Relaxed structures: FeCoNi

A uniaxial stress strained FeCoNi along [010]. Positive strain is tensile. Indices refer to the conventional cell of the ordered crystal (Imm2). The atoms and the rest of the lattice relaxed, so that the only stress is the imposed one.

FeCoNi (Imm2), +1.5% uniaxial strain along [010], spin-polarized, relaxed in LDA (VASP):
{"group": "Imm2", "cell": {"a": 2.382, "b": 3.533, "c": 7.278}, "sites": [["Co", "2a", 0, 0, 0.6672], ["Fe", "2a", 0, 0, 0.0005], ["Ni", "2a", 0, 0, 0.3323]]}

FeCoNi (Imm2), +3% uniaxial strain along [010], spin-polarized, relaxed in LDA (VASP):
{"group": "Imm2", "cell": {"a": 2.37, "b": 3.585, "c": 7.24}, "sites": [["Co", "2a", 0, 0, 0.6675], ["Fe", "2a", 0, 0, 0.0003], ["Ni", "2a", 0, 0, 0.3322]]}

FeCoNi (Imm2), +3% uniaxial strain along [010], other dimensions held, spin-polarized, relaxed in LDA (VASP):
{"group": "Imm2", "cell": {"a": 2.395, "b": 3.585, "c": 7.31}, "sites": [["Co", "2a", 0, 0, 0.6674], ["Fe", "2a", 0, 0, 0.0004], ["Ni", "2a", 0, 0, 0.3322]]}
